Computed properties of Nb3WMo4 (P4/mmm)

The starting structure is a calculated one from the Alexandria database (agm005996028).

Method
r2SCAN: meta-GGA DFT (our DFT code), gave the structure
PBEsol: plane-wave DFT (our DFT code), relaxed for itself
PET-OMat-S: machine-learned potential, relaxed for itself
HSE06: hybrid DFT (our DFT code), relaxed for itself

Computing times, on virtual CPUs of a shared Intel Xeon server
Method | k-points | One run
r2SCAN (our DFT code) | 11×11×3 | 48 s on 1 CPU
r2SCAN (GPAW) | 11×11×3 | not given
PBEsol (our DFT code) | 11×11×3 | 27 s on 1 CPU
revTPSS (VASP) | 11×11×3 | not given
r2SCAN+SOC (our DFT code) | 11×11×3 | 73 s on 2 CPUs
HSE06 (our DFT code) | 10×10×3 | 34 s on 6 CPUs
HSE12s (our DFT code) | 10×10×3 | 74 s on 6 CPUs
PET-OMat-S | n/a | under 1 s on 1 CPU
One run is the wall time to compute the 8-atom cell from scratch, at fixed geometry with those k-points, plus any analysis of its bands, orbitals and charges, which differs between methods.

HSE06 tends to make a metal's bands too wide and its moments too large, so a GGA is often nearer to measurement. The density of states is a broadened average over interpolated bands, and can be 20% or more from the value at the Fermi level itself.

Structure
The crystal is tetragonal (P4/mmm). Its primitive cell in POSCAR format:
Nb3WMo4
1.0
3.2012 0 0
0 3.2012 0
0 0 12.8314
Nb Mo W
3 4 1
Direct
0 0 0
0 0 0.2514
0 0 0.7486
0.5 0.5 0.1265
0.5 0.5 0.8735
0.5 0.5 0.3789
0.5 0.5 0.6211
0 0 0.5

Properties
Method | Formation energy (eV/atom) | Bulk modulus (GPa) | Density of states within 0.4 eV of E_F (states/eV per atom) | Shear modulus (GPa)
r2SCAN | −0.116 | n/a | 0.56 | n/a
PBEsol | −0.113 | 248 | 0.58 | 99
PET-OMat-S | −0.088 | 227 | n/a | 77
HSE06 | −0.127 | 253 | 0.47 | n/a

Stability
At 0 K, PBEsol finds no imaginary vibration at the zone centre.